Computed properties of Cs3NaAuI2Cl (Pm)

Cs3NaAuI2Cl was derived from Rb4AuI2Cl (P2/m) by replacing 75% of the Rb by Cs in an ordered pattern, then replacing Rb by Na.

Structure relaxed by r2SCAN in our DFT code. Also run on that structure: the hybrid DD-r2SCANH (VASP). Relaxed separately: PBEsol (our DFT code).

Computing times, on virtual CPUs of a shared AMD EPYC server
Method | k-points | One run
r2SCAN (our DFT code) | 3×5×3 | 1.9 min on 1 CPU
PBEsol (our DFT code) | 3×5×3 | 56 s on 1 CPU
HSE06 (VASP) | 2×3×2 | not given
DD-r2SCANH (VASP) | 2×3×2 | not given
One run is the wall time to compute the 8-atom cell from scratch, at fixed geometry with those k-points, plus any analysis of its bands, orbitals and charges, which differs between methods. One run of DD-r2SCANH (VASP) leaves out the run for its permittivity.

The DD-r2SCANH k-mesh misses a band edge, which was reached by a step of 0.09 eV along the r2SCAN bands. Spin-orbit coupling is left out of the properties listed below, though the crystal holds I. The formation energy's elemental references include the I2 molecule. DD-r2SCANH is a dielectric-dependent global hybrid on r2SCAN, whose share of exact exchange is 1/ε∞. By the cell's electronic permittivity in r2SCAN, 1/ε∞ is 36.1%.

data_Cs3NaAuI2Cl
_symmetry_space_group_name_H-M 'Pm'
_symmetry_Int_Tables_number 6
_cell_length_a 8.702
_cell_length_b 5.281
_cell_length_c 8.859
_cell_angle_alpha 90
_cell_angle_beta 106.48
_cell_angle_gamma 90
loop_
_atom_site_label
_atom_site_fract_x
_atom_site_fract_y
_atom_site_fract_z
Cl1 0.0548 0.5 0.5515
Cs1 0.2492 0 0.7542
Na1 0.7056 0 0.1995
Cs2 0.2051 0.5 0.2473
Cs3 0.7715 0.5 0.7347
I1 0.5353 0.5 0.0337
I2 0.521 0 0.4609
Au1 0.9576 0 0.0182

Band gap (eV): r2SCAN gives 3.67, PBEsol gives 3.28, DD-r2SCANH gives 5.27
Formation energy (eV/atom): r2SCAN gives −1.466, PBEsol gives −1.274
Volume per atom (Å³): r2SCAN gives 48.80, PBEsol gives 45.99
Bulk modulus (GPa): PBEsol gives 6
Long-wavelength refractive index: r2SCAN gives 1.66, PBEsol gives 1.75

The machine-learned potential SevenNet-l3i5 has no result, as it relaxes the crystal to another structure.

At 0 K, r2SCAN finds a vibration that is very soft or unstable, though PBEsol in the program VASP finds no imaginary vibration at the zone centre.